Relaxed structures: SnSb2O4

Hydrostatic pressure was applied to SnSb2O4. The atoms and the lattice relaxed at each pressure.

SnSb2O4 (R-3m), at 0.5 GPa, relaxed in PBE+D3(BJ):
{"group": "R-3m", "cell": {"a": 3.534, "c": 30.627}, "sites": [["O", "6c", 0, 0, 0.1268], ["O", "6c", 0, 0, 0.2867], ["Sb", "6c", 0, 0, 0.432], ["Sn", "3a", 0, 0, 0]]}

SnSb2O4 (R-3m), at 1 GPa, relaxed in PBE+D3(BJ):
{"group": "R-3m", "cell": {"a": 3.529, "c": 30.495}, "sites": [["O", "6c", 0, 0, 0.1272], ["O", "6c", 0, 0, 0.2866], ["Sb", "6c", 0, 0, 0.4322], ["Sn", "3a", 0, 0, 0]]}

SnSb2O4 (R-3m), at 2 GPa, relaxed in PBE+D3(BJ):
{"group": "R-3m", "cell": {"a": 3.524, "c": 30.031}, "sites": [["O", "6c", 0, 0, 0.1286], ["O", "6c", 0, 0, 0.2861], ["Sb", "6c", 0, 0, 0.4332], ["Sn", "3a", 0, 0, 0]]}
